W2VSe6 (C2/m)

This crystal was derived from Mo2VTe6 (C2/m) by replacing Te by Se, then replacing Mo by W.

How was it computed?
Structure relaxed by rev-vdW-DF2 in the program VASP. Also run on that structure: the hybrid HSE06 (VASP) and TASK (VASP).

Computing times, on virtual CPUs of a shared Intel Xeon server
Method | k-points | One run
rev-vdW-DF2 (VASP) | 9×4×9 | not given
r2SCAN+rVV10 (VASP) | 9×4×9 | not given
TASK (VASP) | 9×4×9 | not given
HSE06 (VASP) | 5×3×5 | not given
PBEsol+DMFT (w2dynamics) | 10×6×10 | 16 min on 8 CPUs
One run is the wall time to compute the 9-atom cell from scratch, at fixed geometry with those k-points, plus any analysis of its bands, orbitals and charges, which differs between methods. DMFT's k-points and times are for primitive cells, which can have fewer atoms, and one run covers its bands and all the iterations of its loop.

A machine-learned potential finds that this structure, once disturbed, distorts and gains at least 21 meV per atom. TASK is a meta-GGA for band gaps, whose exchange depends strongly on the kinetic energy density, with LDA correlation. The density of states is a broadened average over interpolated bands, and can be 20% or more from the value at the Fermi level itself. The spins were started parallel, and another order may lie lower.

Where are the atoms?
The crystal is monoclinic (C2/m). Its primitive cell in fractional coordinates:
a, b, c = 3.306, 7.552, 8.323 Å; α, β, γ = 111.17°, 101.46°, 90°
V 0 0 0
W 0.3164 0.6247 0.6329
W 0.6836 0.3753 0.3671
Se 0.1577 0.6044 0.3154
Se 0.8423 0.3956 0.6846
Se 0.1648 0.0965 0.3296
Se 0.8352 0.9035 0.6704
Se 0.4934 0.7512 0.9867
Se 0.5066 0.2488 0.0133

What does the calculation predict?
Property | Method and value
Formation energy (eV/atom) | rev-vdW-DF2 gives −0.497
Spin moment per atom (μB) | rev-vdW-DF2 gives 0.06, HSE06 gives 0.13, TASK gives 0.12
Volume per atom (Å³) | rev-vdW-DF2 gives 21.04
Density of states at E_F (states/eV per atom) | rev-vdW-DF2 gives 0.46, TASK gives 0.46

It has no band gap in rev-vdW-DF2, and the states at the Fermi level are mainly V d, Se p and W d. Dynamical mean-field theory (PBEsol+DMFT in w2dynamics; U = 4.9 eV and J = 0.64 eV on V d; a static U of 3 eV on Se p) describes the paramagnet at 600 K. Such results depend on U and J, and some true Mott insulators stay metals. The paramagnet is a Fermi liquid. It has a mass enhancement of 1.6 and unscreened d moments of up to 0.9 μB.